Relaxed structures: CsHg2

In CsHg2, one Cs atom in 8 was replaced by K, Rb or Ba. All runs used one cell of 24 atoms, in which the atoms and the lattice relaxed.

CsHg2 (Fd-3m), relaxed in r2SCAN (VASP):
{"group": "Fd-3m", "origin": 2, "cell": {"a": 9.532}, "sites": [["Cs", "8b", 0.125, 0.125, 0.625], ["Hg", "16c", 0, 0, 0]]}

K substituting for Cs in CsHg2 (Fd-3m), 1 in 8, relaxed in r2SCAN (VASP):
{"group": "P-43m", "cell": {"a": 9.472}, "sites": [["Cs", "3c", 0, 0.5, 0.5], ["Cs", "4e", 0.2523, 0.2523, 0.7477], ["Hg", "4e", 0.3737, 0.3737, 0.3737], ["Hg", "12i", 0.1201, 0.1201, 0.3641], ["K", "1a", 0, 0, 0]]}

K substituting for Cs in CsHg2 (Fd-3m), 1 in 8, relaxed in PBE (VASP):
{"group": "P-43m", "cell": {"a": 9.701}, "sites": [["Cs", "3c", 0, 0.5, 0.5], ["Cs", "4e", 0.251, 0.251, 0.749], ["Hg", "4e", 0.3739, 0.3739, 0.3739], ["Hg", "12i", 0.1201, 0.1201, 0.364], ["K", "1a", 0, 0, 0]]}

Rb substituting for Cs in CsHg2 (Fd-3m), 1 in 8, relaxed in r2SCAN (VASP):
{"group": "P-43m", "cell": {"a": 9.498}, "sites": [["Cs", "3c", 0, 0.5, 0.5], ["Cs", "4e", 0.2522, 0.2522, 0.7478], ["Hg", "4e", 0.3743, 0.3743, 0.3743], ["Hg", "12i", 0.1212, 0.1212, 0.3667], ["Rb", "1a", 0, 0, 0]]}

Rb substituting for Cs in CsHg2 (Fd-3m), 1 in 8, relaxed in PBE (VASP):
{"group": "P-43m", "cell": {"a": 9.732}, "sites": [["Cs", "3c", 0, 0.5, 0.5], ["Cs", "4e", 0.2512, 0.2512, 0.7488], ["Hg", "4e", 0.3744, 0.3744, 0.3744], ["Hg", "12i", 0.1212, 0.1212, 0.3665], ["Rb", "1a", 0, 0, 0]]}

Ba substituting for Cs in CsHg2 (Fd-3m), 1 in 8, relaxed in r2SCAN (VASP):
{"group": "P-43m", "cell": {"a": 9.463}, "sites": [["Ba", "1a", 0, 0, 0], ["Cs", "3c", 0, 0.5, 0.5], ["Cs", "4e", 0.2579, 0.2579, 0.7421], ["Hg", "4e", 0.3697, 0.3697, 0.3697], ["Hg", "12i", 0.1165, 0.1165, 0.361]]}

Ba substituting for Cs in CsHg2 (Fd-3m), 1 in 8, relaxed in PBE (VASP):
{"group": "P-43m", "cell": {"a": 9.676}, "sites": [["Ba", "1a", 0, 0, 0], ["Cs", "3c", 0, 0.5, 0.5], ["Cs", "4e", 0.2571, 0.2571, 0.7429], ["Hg", "4e", 0.3706, 0.3706, 0.3706], ["Hg", "12i", 0.1162, 0.1162, 0.3594]]}
